Computed properties of AgCu2AsSO3 (Cm)

This crystal was derived from AgCu2AsS4 (I-42m) by replacing 75% of the S by Se in an ordered pattern, then replacing Se by O.

How was it computed?
Structure relaxed by r2SCAN in the program VASP. Also run on that structure: the hybrid HSE06 (VASP). Relaxed separately: PBEsol (VASP) and the machine-learned potential MACE-MPA-0.

Computing times, on virtual CPUs of a shared Intel Xeon server
Method | k-points | One run
r2SCAN (VASP) | 6×6×6 | not given
r2SCAN (GPAW) | 6×6×6 | 8 min on 8 CPUs
PBEsol (VASP) | 6×6×6 | not given
r2SCAN-L (VASP) | 6×6×6 | not given
r2SCAN0 (VASP) | 3×3×3 | not given
HSE06 (VASP) | 6×6×6 | not given
MACE-MPA-0 | n/a | under 1 s on 1 CPU
One run is the wall time to compute the 8-atom cell from scratch, at fixed geometry with those k-points, plus any analysis of its bands, orbitals and charges, which differs between methods. HSE06 (VASP) takes its exact exchange from every second k-point along each axis. Semilocal runs correct the energies, forces and stresses of r2SCAN0 (VASP) for a coarse k-mesh, and a single run's time leaves them out.

The formation energy's elemental references include the S8 molecule.

What does the calculation predict?
Property | Method and value
Band gap (eV) | r2SCAN gives 0.12, HSE06 gives 1.16, PBEsol gives 0.00
Formation energy (eV/atom) | r2SCAN gives −0.650, PBEsol gives −0.551, MACE-MPA-0 gives −0.636
Volume per atom (Å³) | r2SCAN gives 14.15, PBEsol gives 13.87, MACE-MPA-0 gives 14.58
Bulk modulus (GPa) | MACE-MPA-0 gives 69

r2SCAN0 typically makes a semiconductor's gap 0.7 eV too wide. The hybrid r2SCAN0 in the program VASP disagrees on the band gap, giving 2.11 eV.

What is known of its stability?
At 0 K, MACE-MPA-0 finds no imaginary vibration in a supercell of 64 atoms.

Where are the atoms?
Monoclinic, Cm (No. 8), with a = 7.283 Å, b = 7.507 Å, c = 5.258 Å, β = 128.0°
S 2a (0.861, 0, 0.238)
O 4b (0.359, 0.186, 0.757), 2a (0.442, 0, 0.288)
Cu 4b (0.490, 0.254, 0.519)
As 2a (0.484, 0, 0.998)
Ag 2a (0.015, 0, 0.923)

As has 3 O at 1.72 to 1.73 and 1 S at 2.21 Å.